Relaxed structures: Sc4GeCBi

One point defect at a time was put into Sc4GeCBi: C vacancy; Ge interstitial. The perfect cell has 28 atoms. Its lattice was held, and the atoms relaxed.

Sc4GeCBi (P21/m), relaxed in r2SCAN+D3(BJ):
{"group": "P2_1/m", "cell": {"a": 6.213, "b": 6.228, "c": 7.895, "beta": 113.17}, "sites": [["Bi", "2e", 0.3989, 0.75, 0.7977], ["C", "2e", 0.2457, 0.25, 0.4914], ["Ge", "2e", 0.1119, 0.75, 0.2236], ["Sc", "2c", 0, 0, 0.5], ["Sc", "2d", 0.5, 0, 0.5], ["Sc", "2e", 0.087, 0.25, 0.1742], ["Sc", "2e", 0.4012, 0.25, 0.8015]]}

A neutral C vacancy in Sc4GeCBi (P21/m), 28-atom cell, relaxed in r2SCAN:
27
Lattice="-3.1238 -7.302 0 -6.2481 0.0002 -6.2619 6.2481 -0.0002 -6.2619" pbc="T T T"
Ge -3.125 -5.651 -11.007
C 0 -3.586 -10.958
Sc 0.002 -1.279 -10.938
Sc -4.687 -3.665 -9.392
Sc -1.564 -3.633 -9.395
Sc -3.117 -6.025 -7.827
Bi -6.28 -5.823 -7.827
Bi 0.042 -5.737 -7.827
C -3.123 -3.706 -7.827
Ge 0.047 -1.637 -7.827
Sc -3.115 -1.45 -7.827
Sc 3.101 -1.264 -7.827
Sc -4.687 -3.665 -6.263
Sc 4.665 -3.66 -6.277
Sc -1.564 -3.633 -6.259
Sc 1.586 -3.63 -6.272
Sc -6.25 -5.844 -4.69
Sc -0.002 -5.844 -4.702
C 0 -3.586 -4.697
Bi -3.122 -1.486 -4.678
Bi 3.126 -1.486 -4.714
Sc 0.002 -1.279 -4.717
Ge -3.125 -5.651 -4.647
Sc -1.583 -3.66 -3.115
Sc -4.662 -3.63 -3.121
Sc -3.123 -6.284 -1.565
Ge -0.051 -1.717 -1.565

A neutral C vacancy in Sc4GeCBi (P21/m), 28-atom cell, relaxed in PBEsol:
27
Lattice="-3.0938 -7.2381 0 -6.1897 0.0009 -6.2035 6.1897 -0.0009 -6.2035" pbc="T T T"
Ge -3.096 -5.596 -10.905
C 0 -3.549 -10.857
Sc 0.003 -1.259 -10.844
Sc -4.641 -3.637 -9.306
Sc -1.55 -3.599 -9.307
Sc -3.085 -5.976 -7.754
Bi -6.219 -5.774 -7.754
Bi 0.038 -5.687 -7.754
C -3.093 -3.685 -7.754
Ge 0.045 -1.629 -7.754
Sc -3.098 -1.438 -7.754
Sc 3.088 -1.261 -7.754
Sc -4.641 -3.637 -6.203
Sc -1.55 -3.599 -6.201
Sc 1.568 -3.593 -6.213
Sc -0.001 -5.797 -4.661
C 0 -3.549 -4.652
Bi 3.097 -1.474 -4.669
Sc 0.003 -1.259 -4.665
Sc -6.191 -5.796 -4.644
Ge -3.096 -5.596 -4.604
Bi -3.092 -1.473 -4.636
Sc -4.621 -3.592 -3.092
Sc -1.566 -3.631 -3.089
Sc -3.098 -6.222 -1.551
Ge -0.046 -1.709 -1.551
Sc -1.566 -3.631 -0.013

A neutral C vacancy in Sc4GeCBi (P21/m), 28-atom cell, relaxed in r2SCAN+D3(BJ):
27
Lattice="-3.1066 -7.2577 0 -6.2134 0.0001 -6.2276 6.2134 -0.0001 -6.2276" pbc="T T T"
Ge -3.108 -5.62 -10.946
C 0 -3.562 -10.898
Sc 0.002 -1.261 -10.879
Sc -4.661 -3.644 -9.341
Sc -1.555 -3.609 -9.344
Sc -3.099 -5.999 -7.785
Bi -6.245 -5.79 -7.785
Bi 0.04 -5.702 -7.785
C -3.106 -3.687 -7.785
Ge 0.046 -1.623 -7.785
Sc -3.102 -1.435 -7.785
Sc 3.086 -1.254 -7.785
Sc -4.661 -3.644 -6.228
Sc -1.555 -3.609 -6.225
Sc 1.582 -3.607 -6.242
Sc 4.634 -3.64 -6.247
Sc -6.215 -5.815 -4.664
Sc -0.001 -5.815 -4.677
C 0 -3.562 -4.671
Bi -3.105 -1.476 -4.653
Bi 3.108 -1.476 -4.689
Sc 0.002 -1.261 -4.69
Ge -3.108 -5.62 -4.623
Sc -4.631 -3.607 -3.099
Sc -1.579 -3.64 -3.094
Sc -3.107 -6.247 -1.557
Ge -0.049 -1.706 -1.557

A neutral Ge interstitial in Sc4GeCBi (P21/m), 28-atom cell, relaxed in r2SCAN:
29
Lattice="-3.1238 -7.302 0 -6.2481 0.0002 -6.2619 6.2481 -0.0002 -6.2619" pbc="T T T"
Ge -2.365 -5.99 -11.74
C -0.029 -3.614 -10.906
Sc -0.082 -1.21 -10.795
Ge -4.057 -6.021 -10.021
Sc -1.838 -4.058 -9.582
Sc 1.37 -3.609 -9.216
Sc -2.919 -1.487 -7.866
Bi -0.054 -5.879 -7.785
Bi -6.327 -5.839 -7.764
C -3.16 -3.663 -7.754
C 3.047 -3.689 -7.797
Ge -0.014 -1.648 -7.703
Sc 2.876 -1.497 -7.69
Sc -3.237 -6.054 -7.441
Sc -1.491 -3.661 -6.322
Sc -4.662 -3.504 -6.143
Sc 1.721 -4.094 -5.987
Sc -0.013 -1.38 -4.777
Sc -5.974 -5.857 -4.716
Bi 3.054 -1.638 -4.65
Sc -0.395 -5.937 -4.581
Ge -3.181 -5.621 -4.647
C -0.085 -3.644 -4.641
Bi -3.154 -1.468 -4.647
Sc -1.705 -3.581 -3.144
Sc 1.356 -3.604 -2.932
Sc -3.145 -6.079 -1.84
Ge -0.075 -1.62 -1.552
Sc -1.468 -3.586 -0.09

A neutral Ge interstitial in Sc4GeCBi (P21/m), 28-atom cell, relaxed in PBEsol:
29
Lattice="-3.0938 -7.2381 0 -6.1897 0.0009 -6.2035 6.1897 -0.0009 -6.2035" pbc="T T T"
Ge -2.335 -5.956 -11.637
C -0.031 -3.584 -10.804
Sc -0.084 -1.232 -10.707
Ge -4.045 -6.009 -9.901
Sc -1.804 -3.998 -9.474
Sc 1.38 -3.578 -9.148
Sc -2.914 -1.468 -7.795
Bi -6.269 -5.791 -7.689
Bi -0.054 -5.821 -7.714
C 3.026 -3.669 -7.723
C -3.134 -3.647 -7.683
Ge -0.011 -1.65 -7.642
Sc 2.864 -1.477 -7.622
Sc -3.184 -6.003 -7.359
Sc -1.493 -3.618 -6.251
Sc -4.63 -3.483 -6.1
Sc 1.691 -4.039 -5.948
Sc -0.008 -1.35 -4.725
Sc -0.403 -5.883 -4.566
Sc -5.914 -5.809 -4.649
Ge -3.154 -5.547 -4.6
C -0.079 -3.606 -4.598
Bi 3.03 -1.615 -4.609
Bi -3.132 -1.454 -4.607
Sc -1.672 -3.543 -3.105
Sc 1.359 -3.577 -2.92
Sc -3.133 -6.013 -1.831
Ge -0.057 -1.597 -1.522
Sc -1.468 -3.556 -0.076

A neutral Ge interstitial in Sc4GeCBi (P21/m), 28-atom cell, relaxed in r2SCAN+D3(BJ):
29
Lattice="-3.1066 -7.2577 0 -6.2134 0.0001 -6.2276 6.2134 -0.0001 -6.2276" pbc="T T T"
Ge -2.35 -5.961 -11.678
C -0.031 -3.592 -10.845
Sc -0.083 -1.203 -10.737
Ge -4.039 -5.989 -9.961
Sc -1.828 -4.035 -9.528
Sc 1.365 -3.586 -9.167
C 3.031 -3.669 -7.753
Sc -2.905 -1.469 -7.824
Bi -6.292 -5.803 -7.721
Bi -0.054 -5.843 -7.743
C -3.142 -3.641 -7.713
Ge -0.012 -1.636 -7.663
Sc 2.865 -1.48 -7.649
Sc -3.214 -6.026 -7.397
Sc -1.484 -3.636 -6.286
Sc -4.64 -3.485 -6.113
Sc 1.71 -4.07 -5.955
Sc -5.938 -5.829 -4.684
Sc -0.013 -1.358 -4.748
Sc -0.396 -5.908 -4.563
Ge -3.163 -5.588 -4.621
C -0.083 -3.618 -4.617
Bi 3.038 -1.625 -4.626
Bi -3.139 -1.46 -4.621
Sc -1.692 -3.559 -3.125
Sc 1.35 -3.577 -2.917
Sc -3.132 -6.049 -1.833
Ge -0.074 -1.604 -1.54
Sc -1.463 -3.561 -0.087
